Relaxed structures: InGa3NP2As

Biaxial strain was applied to InGa3NP2As in the (001) plane. Positive strain is tensile. Indices refer to the conventional cell of the ordered crystal (Pmm2). The atoms and the rest of the lattice relaxed, so that the only stress is the imposed one.

InGa3NP2As (Pmm2), relaxed in LDA (CP2K):
{"group": "Pmm2", "cell": {"a": 3.792, "b": 7.541, "c": 5.32}, "sites": [["As", "1a", 0, 0, 0.259], ["Ga", "1c", 0.5, 0, 0.5358], ["Ga", "2g", 0, 0.2817, 0.0152], ["In", "1d", 0.5, 0.5, 0.4349], ["N", "1b", 0, 0.5, 0.2164], ["P", "2h", 0.5, 0.2598, 0.7618]]}

InGa3NP2As (Pmm2), -3% biaxial strain in the (001) plane, relaxed in r2SCAN (our DFT code):
{"group": "Pmm2", "cell": {"a": 3.715, "b": 7.364, "c": 5.518}, "sites": [["As", "1a", 0, 0, 0.2612], ["Ga", "1c", 0.5, 0, 0.5353], ["Ga", "2g", 0, 0.2802, 0.0143], ["In", "1d", 0.5, 0.5, 0.4353], ["N", "1b", 0, 0.5, 0.2153], ["P", "2h", 0.5, 0.2606, 0.7621]]}

InGa3NP2As (Pmm2), -3% biaxial strain in the (001) plane, relaxed in PBEsol (our DFT code):
{"group": "Pmm2", "cell": {"a": 3.702, "b": 7.355, "c": 5.515}, "sites": [["As", "1a", 0, 0, 0.26], ["Ga", "1c", 0.5, 0, 0.5366], ["Ga", "2g", 0, 0.2807, 0.0148], ["In", "1d", 0.5, 0.5, 0.4346], ["N", "1b", 0, 0.5, 0.2164], ["P", "2h", 0.5, 0.2616, 0.7614]]}

InGa3NP2As (Pmm2), -3% biaxial strain in the (001) plane, relaxed in LDA (CP2K):
{"group": "Pmm2", "cell": {"a": 3.678, "b": 7.315, "c": 5.481}, "sites": [["As", "1a", 0, 0, 0.2602], ["Ga", "1c", 0.5, 0, 0.5366], ["Ga", "2g", 0, 0.2801, 0.0146], ["In", "1d", 0.5, 0.5, 0.4355], ["N", "1b", 0, 0.5, 0.216], ["P", "2h", 0.5, 0.2613, 0.7613]]}

InGa3NP2As (Pmm2), -1.5% biaxial strain in the (001) plane, relaxed in r2SCAN (our DFT code):
{"group": "Pmm2", "cell": {"a": 3.772, "b": 7.478, "c": 5.441}, "sites": [["As", "1a", 0, 0, 0.2608], ["Ga", "1c", 0.5, 0, 0.535], ["Ga", "2g", 0, 0.281, 0.0146], ["In", "1d", 0.5, 0.5, 0.435], ["N", "1b", 0, 0.5, 0.2155], ["P", "2h", 0.5, 0.26, 0.7623]]}

InGa3NP2As (Pmm2), -1.5% biaxial strain in the (001) plane, relaxed in PBEsol (our DFT code):
{"group": "Pmm2", "cell": {"a": 3.759, "b": 7.468, "c": 5.434}, "sites": [["As", "1a", 0, 0, 0.2593], ["Ga", "1c", 0.5, 0, 0.5361], ["Ga", "2g", 0, 0.2816, 0.0151], ["In", "1d", 0.5, 0.5, 0.4345], ["N", "1b", 0, 0.5, 0.2166], ["P", "2h", 0.5, 0.2608, 0.7617]]}

InGa3NP2As (Pmm2), -1.5% biaxial strain in the (001) plane, relaxed in LDA (CP2K):
{"group": "Pmm2", "cell": {"a": 3.735, "b": 7.428, "c": 5.401}, "sites": [["As", "1a", 0, 0, 0.2596], ["Ga", "1c", 0.5, 0, 0.5361], ["Ga", "2g", 0, 0.2809, 0.0148], ["In", "1d", 0.5, 0.5, 0.4352], ["N", "1b", 0, 0.5, 0.2162], ["P", "2h", 0.5, 0.2605, 0.7616]]}

InGa3NP2As (Pmm2), +1.5% biaxial strain in the (001) plane, relaxed in r2SCAN (our DFT code):
{"group": "Pmm2", "cell": {"a": 3.887, "b": 7.706, "c": 5.28}, "sites": [["As", "1a", 0, 0, 0.26], ["Ga", "1c", 0.5, 0, 0.5345], ["Ga", "2g", 0, 0.2828, 0.0152], ["In", "1d", 0.5, 0.5, 0.434], ["N", "1b", 0, 0.5, 0.2155], ["P", "2h", 0.5, 0.2588, 0.7628]]}

InGa3NP2As (Pmm2), +1.5% biaxial strain in the (001) plane, relaxed in PBEsol (our DFT code):
{"group": "Pmm2", "cell": {"a": 3.874, "b": 7.696, "c": 5.267}, "sites": [["As", "1a", 0, 0, 0.2581], ["Ga", "1c", 0.5, 0, 0.5353], ["Ga", "2g", 0, 0.2833, 0.0157], ["In", "1d", 0.5, 0.5, 0.4338], ["N", "1b", 0, 0.5, 0.2167], ["P", "2h", 0.5, 0.2593, 0.7623]]}

InGa3NP2As (Pmm2), +1.5% biaxial strain in the (001) plane, relaxed in LDA (CP2K):
{"group": "Pmm2", "cell": {"a": 3.849, "b": 7.654, "c": 5.235}, "sites": [["As", "1a", 0, 0, 0.2584], ["Ga", "1c", 0.5, 0, 0.5354], ["Ga", "2g", 0, 0.2826, 0.0155], ["In", "1d", 0.5, 0.5, 0.4346], ["N", "1b", 0, 0.5, 0.2164], ["P", "2h", 0.5, 0.2591, 0.7621]]}

InGa3NP2As (Pmm2), +3% biaxial strain in the (001) plane, relaxed in r2SCAN (our DFT code):
{"group": "Pmm2", "cell": {"a": 3.945, "b": 7.82, "c": 5.196}, "sites": [["As", "1a", 0, 0, 0.2596], ["Ga", "1c", 0.5, 0, 0.5343], ["Ga", "2g", 0, 0.2837, 0.0155], ["In", "1d", 0.5, 0.5, 0.4334], ["N", "1b", 0, 0.5, 0.2153], ["P", "2h", 0.5, 0.2583, 0.7632]]}

InGa3NP2As (Pmm2), +3% biaxial strain in the (001) plane, relaxed in PBEsol (our DFT code):
{"group": "Pmm2", "cell": {"a": 3.931, "b": 7.81, "c": 5.172}, "sites": [["As", "1a", 0, 0, 0.2577], ["Ga", "1c", 0.5, 0, 0.5344], ["Ga", "2g", 0, 0.284, 0.0159], ["In", "1d", 0.5, 0.5, 0.4336], ["N", "1b", 0, 0.5, 0.2166], ["P", "2h", 0.5, 0.2585, 0.763]]}

InGa3NP2As (Pmm2), +3% biaxial strain in the (001) plane, relaxed in LDA (CP2K):
{"group": "Pmm2", "cell": {"a": 3.906, "b": 7.767, "c": 5.143}, "sites": [["As", "1a", 0, 0, 0.2579], ["Ga", "1c", 0.5, 0, 0.5345], ["Ga", "2g", 0, 0.2834, 0.0157], ["In", "1d", 0.5, 0.5, 0.4344], ["N", "1b", 0, 0.5, 0.2163], ["P", "2h", 0.5, 0.2583, 0.7628]]}

InGa3NP2As (Pmm2), +3% biaxial strain in the (001) plane, other dimensions held, relaxed in r2SCAN (our DFT code):
{"group": "Pmm2", "cell": {"a": 3.945, "b": 7.82, "c": 5.361}, "sites": [["As", "1a", 0, 0, 0.2613], ["Ga", "1c", 0.5, 0, 0.5341], ["Ga", "2g", 0, 0.284, 0.0149], ["In", "1d", 0.5, 0.5, 0.4353], ["N", "1b", 0, 0.5, 0.2142], ["P", "2h", 0.5, 0.2586, 0.7627]]}

InGa3NP2As (Pmm2), +3% biaxial strain in the (001) plane, other dimensions held, relaxed in PBEsol (our DFT code):
{"group": "Pmm2", "cell": {"a": 3.931, "b": 7.81, "c": 5.352}, "sites": [["As", "1a", 0, 0, 0.2594], ["Ga", "1c", 0.5, 0, 0.5349], ["Ga", "2g", 0, 0.2844, 0.0154], ["In", "1d", 0.5, 0.5, 0.4351], ["N", "1b", 0, 0.5, 0.2154], ["P", "2h", 0.5, 0.2589, 0.7622]]}

InGa3NP2As (Pmm2), +3% biaxial strain in the (001) plane, other dimensions held, relaxed in LDA (CP2K):
{"group": "Pmm2", "cell": {"a": 3.906, "b": 7.767, "c": 5.32}, "sites": [["As", "1a", 0, 0, 0.2597], ["Ga", "1c", 0.5, 0, 0.5352], ["Ga", "2g", 0, 0.2837, 0.0152], ["In", "1d", 0.5, 0.5, 0.4356], ["N", "1b", 0, 0.5, 0.2152], ["P", "2h", 0.5, 0.2588, 0.762]]}
